Computed properties of Mg3CdCu4O8 (Pm)

This crystal was derived from Mg3CdZn4O8 (Pm; itself made from ZnO by substitution) by replacing Zn by Cu.

Method
The geometry is from PBEsol (VASP, 520 eV cutoff) under symmetry constraints. Values from the machine-learned potential MACE-MPA-0 follow a separate relaxation.

Computing times, on virtual CPUs of a shared server
Method | k-points | One run
PBEsol (VASP) | 6×10×3 | 7.5 min on 16 CPUs
MACE-MPA-0 | n/a | under 1 s on 1 CPU
One run is the wall time to compute the 16-atom cell from scratch, at fixed geometry with those k-points, plus any analysis of its bands, orbitals and charges, which differs between methods.

PBEsol often misses the gap of magnetic compounds like this one. The spins were started parallel, and another order may lie lower.

Structure
The crystal is monoclinic, Pm (No. 6), with a = 5.567 Å, b = 3.253 Å, c = 10.746 Å, β = 100.4°. Its sites are O 1b (0.820, 1/2, 0.9425), 1a (0.568, 0, 0.6935), 1b (0.312, 1/2, 0.4339), 1a (0.094, 0, 0.1814), 1a (0.317, 0, 0.9362), 1b (0.069, 1/2, 0.6923), 1a (0.818, 0, 0.4543), 1b (0.521, 1/2, 0.1678); Mg 1b (0.754, 1/2, 0.7501), 1a (0.252, 0, 0.7488), 1b (0.000, 1/2, 0.5064); Cu 1a (0.007, 0, 0.9949), 1a (0.482, 0, 0.5060), 1b (0.242, 1/2, 0.2532), 1b (0.496, 1/2, 0.9867); Cd 1a (0.747, 0, 0.2518).

Properties
Formation energy (eV/atom): PBEsol gives −1.318, MACE-MPA-0 gives −1.409
Spin moment per atom (μB): PBEsol gives 0.06
Volume per atom (Å³): PBEsol gives 11.96, MACE-MPA-0 gives 12.53
Bulk modulus (GPa): MACE-MPA-0 gives 105

It has no band gap in PBEsol, and the states at the Fermi level are mainly Cu d and O p.

Stability
At 0 K, MACE-MPA-0 finds no imaginary vibration in a supercell of 32 atoms.